Relaxed structures: In2Al2AsSb3

One point defect at a time was put into In2Al2AsSb3: As-on-Al antisite (next to 1 As and 3 Sb); In vacancy (next to 4 Sb); Sb vacancy (site 2 of 3). The perfect cell has 32 atoms. Its lattice was held, and the atoms relaxed.

In2Al2AsSb3 (Pm), relaxed in r2SCAN+rVV10:
{"group": "Pm", "cell": {"a": 7.184, "b": 4.373, "c": 7.622, "beta": 90.2}, "sites": [["Al", "1a", 0.9793, 0, 0.316], ["Al", "1b", 0.5102, 0.5, 0.1727], ["As", "1b", 0.8572, 0.5, 0.1843], ["In", "1a", 0.4802, 0, 0.6586], ["In", "1b", 0.9799, 0.5, 0.853], ["Sb", "1a", 0.3548, 0, 0.3115], ["Sb", "1a", 0.869, 0, 0.6504], ["Sb", "1b", 0.3694, 0.5, 0.8534]]}

A neutral As-on-Al antisite (next to 1 As and 3 Sb) in In2Al2AsSb3 (Pm), 32-atom cell, relaxed in r2SCAN:
32
Lattice="-7.1985 0 -7.6456 7.221 0 -7.6671 -7.2097 -8.7822 0.0107" pbc="T T T"
As -1.019 -2.238 -13.916
Sb -4.757 -4.308 -12.91
Al -0.226 -0.034 -12.889
Sb -0.917 -4.375 -10.373
Sb -8.138 -8.767 -10.301
Sb -8.138 -4.407 -10.301
In -3.715 -4.382 -10.308
In 3.494 -0.01 -10.319
In -3.719 0 -10.194
In -7.227 -6.587 -8.803
Sb -4.444 -6.587 -8.803
In -0.249 -6.587 -8.79
In -7.348 -2.195 -8.781
Sb -4.542 -2.226 -8.769
In -0.138 -2.196 -8.792
Sb 2.668 -2.165 -8.78
Al 3.69 -2.2 -6.35
As -10.772 -6.587 -6.265
As -8.001 -6.587 -6.283
Al -3.535 -6.587 -6.32
Al -3.52 -2.191 -6.34
As -1.03 -2.153 -6.259
As -1.046 -6.587 -6.236
Sb -4.768 -0.083 -5.253
Al -7.276 -8.76 -5.249
Al -7.276 -4.413 -5.249
Sb -4.585 -4.378 -5.217
Al -0.237 -4.357 -5.233
Sb 2.625 -0.013 -5.228
Sb -0.929 -0.016 -2.716
In -3.73 -4.391 -2.537
Sb -4.654 -6.587 -1.085

A neutral As-on-Al antisite (next to 1 As and 3 Sb) in In2Al2AsSb3 (Pm), 32-atom cell, relaxed in PBEsol:
32
Lattice="-7.161 0 -7.609 7.1879 0 -7.6345 -7.1744 -8.756 0.0128" pbc="T T T"
As -1 -2.231 -13.829
Sb -4.721 -4.293 -12.878
Al -0.222 -0.033 -12.823
In -3.699 -4.366 -10.287
Sb -0.91 -4.359 -10.305
In 3.476 -0.012 -10.3
In -10.879 -8.754 -10.16
Sb -8.095 -8.741 -10.238
Sb -8.095 -4.393 -10.238
Sb -4.418 -6.567 -8.775
Sb 2.656 -2.158 -8.752
In -7.194 -6.567 -8.738
In -0.259 -6.567 -8.724
In -7.315 -2.191 -8.711
Sb -4.519 -2.219 -8.739
In -0.141 -2.187 -8.723
Al -3.504 -6.567 -6.3
Al -3.49 -2.188 -6.318
Al 3.685 -2.19 -6.331
As -10.698 -6.567 -6.249
As -7.988 -6.567 -6.232
As -1.026 -6.567 -6.185
As -1.013 -2.147 -6.208
Sb -4.734 -0.085 -5.256
Al -7.246 -8.737 -5.21
Al -7.246 -4.397 -5.21
Sb -4.561 -4.367 -5.218
Al -0.236 -4.345 -5.202
Sb 2.614 -0.011 -5.231
Sb -0.923 -0.019 -2.684
In -3.718 -4.38 -2.551
Sb -4.637 -6.567 -1.093

A neutral As-on-Al antisite (next to 1 As and 3 Sb) in In2Al2AsSb3 (Pm), 32-atom cell, relaxed in r2SCAN+rVV10:
32
Lattice="-7.1704 0 -7.6094 7.1971 0 -7.6347 -7.1837 -8.7453 0.0127" pbc="T T T"
As -1.01 -2.23 -13.852
Sb -4.741 -4.291 -12.857
Al -0.225 -0.034 -12.835
Sb -8.108 -8.73 -10.255
Sb -8.108 -4.388 -10.255
In -3.698 -4.363 -10.268
Sb -0.909 -4.357 -10.328
In 3.485 -0.01 -10.281
In -10.889 -8.743 -10.128
In -7.193 -6.559 -8.766
Sb -4.421 -6.559 -8.765
In -0.136 -2.187 -8.751
In -0.251 -6.559 -8.747
In -7.32 -2.186 -8.738
Sb -4.524 -2.221 -8.728
Sb 2.659 -2.151 -8.74
As -7.967 -6.559 -6.256
Al -3.521 -6.559 -6.287
Al -3.503 -2.181 -6.307
Al 3.681 -2.192 -6.32
As -10.721 -6.559 -6.227
As -1.041 -6.559 -6.205
As -1.023 -2.143 -6.23
Al -7.247 -8.724 -5.227
Al -7.247 -4.394 -5.227
Sb -4.567 -4.358 -5.189
Al -0.238 -4.338 -5.213
Sb -4.754 -0.082 -5.235
Sb 2.617 -0.014 -5.202
Sb -0.923 -0.016 -2.706
In -3.719 -4.375 -2.519
Sb -4.641 -6.559 -1.069

A neutral In vacancy (next to 4 Sb) in In2Al2AsSb3 (Pm), 32-atom cell, spin-polarized, relaxed in r2SCAN:
31
Lattice="-7.1985 0 -7.6456 7.221 0 -7.6671 -7.2097 -8.7822 0.0107" pbc="T T T"
As -1.02 -2.182 -13.908
Sb -4.626 -4.364 -12.935
Al -0.106 0 -12.886
Sb -8.103 -4.404 -10.286
Sb -0.893 -4.378 -10.296
Sb -0.94 0 -10.327
In -3.717 -4.54 -10.237
In -3.728 0 -10.227
Sb -4.38 -7.053 -8.928
Sb 2.83 -1.729 -8.938
In -0.185 -6.691 -8.819
In -7.197 -6.627 -8.758
Sb -4.565 -2.25 -8.75
In 0.013 -2.155 -8.768
In -7.394 -2.091 -8.809
Al -3.547 -6.65 -6.384
Al 3.663 -2.132 -6.395
Al -10.714 -6.583 -6.292
As -1.032 -6.6 -6.252
Al -3.505 -2.199 -6.303
As -8.208 -6.588 -6.237
As -0.998 -2.194 -6.248
Sb -4.638 -4.419 -5.279
Al -7.363 -4.384 -5.224
Al -0.153 -4.398 -5.235
Sb -4.591 0 -5.181
Sb 2.503 0 -5.212
Al -0.22 0 -5.123
Sb -1.396 0 -2.664
In -3.728 -4.243 -2.581
Sb -4.577 -6.533 -1.094

A neutral In vacancy (next to 4 Sb) in In2Al2AsSb3 (Pm), 32-atom cell, spin-polarized, relaxed in PBEsol:
31
Lattice="-7.161 0 -7.609 7.1879 0 -7.6345 -7.1744 -8.756 0.0128" pbc="T T T"
As -1.005 -2.171 -13.843
Sb -4.592 -4.352 -12.902
Al -0.062 0 -12.832
Sb -0.939 0 -10.294
In -3.699 -4.495 -10.197
Sb -8.054 -4.385 -10.231
Sb -0.879 -4.371 -10.244
In -3.716 0 -10.189
Sb -4.325 -7.066 -8.973
Sb 2.849 -1.69 -8.986
In -0.188 -6.696 -8.779
In -7.363 -2.06 -8.766
In -7.143 -6.617 -8.724
Sb -4.548 -2.23 -8.694
In 0.031 -2.139 -8.736
Al -3.526 -6.634 -6.396
Al 3.648 -2.122 -6.409
Al -10.679 -6.621 -6.216
As -8.164 -6.579 -6.214
As -1.018 -6.585 -6.222
As -0.99 -2.177 -6.226
Al -3.505 -2.135 -6.229
Sb -4.606 -4.404 -5.28
Al -7.329 -4.38 -5.203
Al -0.154 -4.376 -5.216
Sb 2.486 0 -5.217
Al -0.237 0 -5.08
Sb -4.527 0 -4.91
In -3.712 -4.261 -2.575
Sb -1.489 0 -2.631
Sb -4.561 -6.526 -1.072

A neutral In vacancy (next to 4 Sb) in In2Al2AsSb3 (Pm), 32-atom cell, spin-polarized, relaxed in r2SCAN+rVV10:
31
Lattice="-7.1704 0 -7.6094 7.1971 0 -7.6347 -7.1837 -8.7453 0.0127" pbc="T T T"
As -1.01 -2.168 -13.842
Sb -4.606 -4.345 -12.887
Al -0.081 0 -12.822
Sb -0.942 0 -10.281
In -3.705 -4.516 -10.195
Sb -8.072 -4.389 -10.237
Sb -0.888 -4.356 -10.249
In -3.72 0 -10.183
Sb -4.352 -7.043 -8.912
Sb 2.831 -1.702 -8.925
In -0.187 -6.663 -8.778
In -7.37 -2.082 -8.765
In -7.163 -6.604 -8.716
Sb -4.552 -2.24 -8.706
In 0.021 -2.142 -8.728
Al -3.53 -6.624 -6.366
Al 3.654 -2.121 -6.378
Al -3.495 -2.171 -6.262
Al -10.679 -6.574 -6.25
As -8.177 -6.561 -6.21
As -1.023 -6.577 -6.22
As -0.994 -2.184 -6.223
Sb -4.619 -4.4 -5.265
Al -7.334 -4.366 -5.202
Al -0.15 -4.379 -5.215
Sb 2.489 0 -5.198
Sb -4.548 0 -5.066
Al -0.222 0 -5.105
Sb -1.408 0 -2.656
In -3.719 -4.23 -2.573
Sb -4.565 -6.505 -1.084

A neutral Sb vacancy (site 2 of 3) in In2Al2AsSb3 (Pm), 32-atom cell, relaxed in r2SCAN:
31
Lattice="-7.1985 0 -7.6456 7.221 0 -7.6671 -7.2097 -8.7822 0.0107" pbc="T T T"
As -1.04 -2.172 -13.828
Sb -4.642 -4.413 -12.9
Al -0.107 0 -12.816
Sb -0.899 -4.664 -10.256
Sb -0.92 0 -10.284
In -3.719 -4.395 -10.235
Sb -8.109 -4.118 -10.245
In -3.717 0 -10.19
In 4.094 0 -10.25
In -0.06 -2.302 -8.855
In -0.322 -7.187 -8.762
Sb -4.433 -6.677 -8.803
In -7.27 -6.48 -8.844
Sb -4.691 -2.193 -8.806
Sb 2.777 -2.105 -8.813
Al -10.812 -6.619 -6.372
Al -3.603 -2.163 -6.383
As -8.287 -6.561 -6.3
Al -3.558 -6.574 -6.3
As -1.078 -2.221 -6.311
Al 3.652 -2.208 -6.311
As -1.052 -6.61 -6.171
Al -0.114 0 -5.693
Al -7.37 -4.401 -5.184
Sb -4.653 -4.369 -5.244
Al -0.16 -4.381 -5.195
Sb 2.518 0 -5.225
Sb -4.561 0 -5.148
In -3.73 -4.387 -2.578
Sb -4.703 -6.59 -1.15
In -0.333 -1.595 -1.106

A neutral Sb vacancy (site 2 of 3) in In2Al2AsSb3 (Pm), 32-atom cell, relaxed in PBEsol:
31
Lattice="-7.161 0 -7.609 7.1879 0 -7.6345 -7.1744 -8.756 0.0128" pbc="T T T"
As -1.065 -2.149 -13.743
Sb -4.637 -4.38 -12.865
Al -0.095 0 -12.758
In 4.478 0 -10.43
Sb -0.882 -4.567 -10.182
In -3.708 -4.367 -10.192
Sb -8.057 -4.189 -10.17
In -3.715 0 -10.198
Sb -0.928 0 -10.239
Sb -4.276 -6.768 -8.866
Sb 2.899 -1.988 -8.879
In -7.137 -6.533 -8.774
Sb -4.694 -2.172 -8.777
In 0.038 -2.223 -8.787
In -0.356 -7.074 -8.71
Al -10.746 -6.569 -6.352
Al -3.571 -2.187 -6.365
Al -3.593 -6.61 -6.285
As -8.235 -6.532 -6.272
As -1.061 -2.224 -6.285
Al 3.581 -2.146 -6.298
As -1.078 -6.607 -6.121
Al -7.363 -4.389 -5.154
Sb -4.65 -4.375 -5.244
Al -0.188 -4.367 -5.167
Sb -4.53 0 -5.163
Al -0.416 0 -5.203
Sb 2.344 0 -5.183
In -3.721 -4.389 -2.571
Sb -4.708 -6.584 -1.155
In -0.369 -1.682 -1.088

A neutral Sb vacancy (site 2 of 3) in In2Al2AsSb3 (Pm), 32-atom cell, relaxed in r2SCAN+rVV10:
31
Lattice="-7.1704 0 -7.6094 7.1971 0 -7.6347 -7.1837 -8.7453 0.0127" pbc="T T T"
As -1.037 -2.159 -13.767
Sb -4.629 -4.39 -12.846
Al -0.103 0 -12.758
In 4.166 0 -10.253
Sb -0.889 -4.635 -10.201
In -3.703 -4.376 -10.189
Sb -8.072 -4.11 -10.188
Sb -0.914 0 -10.233
In -3.7 0 -10.148
Sb -4.391 -6.677 -8.784
In -7.222 -6.463 -8.793
In -0.038 -2.282 -8.806
Sb -4.682 -2.184 -8.769
Sb 2.793 -2.068 -8.797
In -0.326 -7.156 -8.73
Al -3.589 -2.16 -6.357
Al -10.773 -6.585 -6.344
Al -3.551 -6.556 -6.274
As -8.259 -6.528 -6.268
As -1.076 -2.217 -6.281
Al 3.632 -2.19 -6.287
As -1.05 -6.586 -6.145
Al -0.164 0 -5.571
Al -7.349 -4.381 -5.158
Sb -4.642 -4.355 -5.224
Al -0.165 -4.365 -5.171
Sb 2.483 0 -5.194
Sb -4.545 0 -5.129
In -3.716 -4.37 -2.567
Sb -4.696 -6.561 -1.147
In -0.339 -1.59 -1.108
